Relaxed structures: TaIrCo2

In TaIrCo2, one Ir atom in 8 was replaced by Pd, Ag or Au. All runs used one cell of 32 atoms, in which the atoms and the lattice relaxed.

Pd substituting for Ir in TaIrCo2 (P4/mmm), 1 in 8, relaxed in PBE:
{"group": "I4/mmm", "cell": {"a": 7.541, "c": 14.805}, "sites": [["Co", "16n", 0, 0.2495, 0.1251], ["Co", "16n", 0, 0.2511, 0.3748], ["Ir", "2a", 0, 0, 0], ["Ir", "4c", 0, 0.5, 0], ["Ir", "4d", 0, 0.5, 0.25], ["Ir", "4e", 0, 0, 0.2513], ["Pd", "2b", 0, 0, 0.5], ["Ta", "8f", 0.25, 0.25, 0.25], ["Ta", "8h", 0.248, 0.248, 0]]}

Ag substituting for Ir in TaIrCo2 (P4/mmm), 1 in 8, relaxed in PBE:
{"group": "I4/mmm", "cell": {"a": 7.566, "c": 14.769}, "sites": [["Ag", "2b", 0, 0, 0.5], ["Co", "16n", 0, 0.2492, 0.1253], ["Co", "16n", 0, 0.2528, 0.3746], ["Ir", "2a", 0, 0, 0], ["Ir", "4c", 0, 0.5, 0], ["Ir", "4d", 0, 0.5, 0.25], ["Ir", "4e", 0, 0, 0.2519], ["Ta", "8f", 0.25, 0.25, 0.25], ["Ta", "8h", 0.2449, 0.2449, 0]]}

Au substituting for Ir in TaIrCo2 (P4/mmm), 1 in 8, relaxed in PBE:
{"group": "I4/mmm", "cell": {"a": 7.565, "c": 14.786}, "sites": [["Au", "2b", 0, 0, 0.5], ["Co", "16n", 0, 0.2494, 0.1252], ["Co", "16n", 0, 0.2524, 0.3745], ["Ir", "2a", 0, 0, 0], ["Ir", "4c", 0, 0.5, 0], ["Ir", "4d", 0, 0.5, 0.25], ["Ir", "4e", 0, 0, 0.2513], ["Ta", "8f", 0.25, 0.25, 0.25], ["Ta", "8h", 0.2448, 0.2448, 0]]}
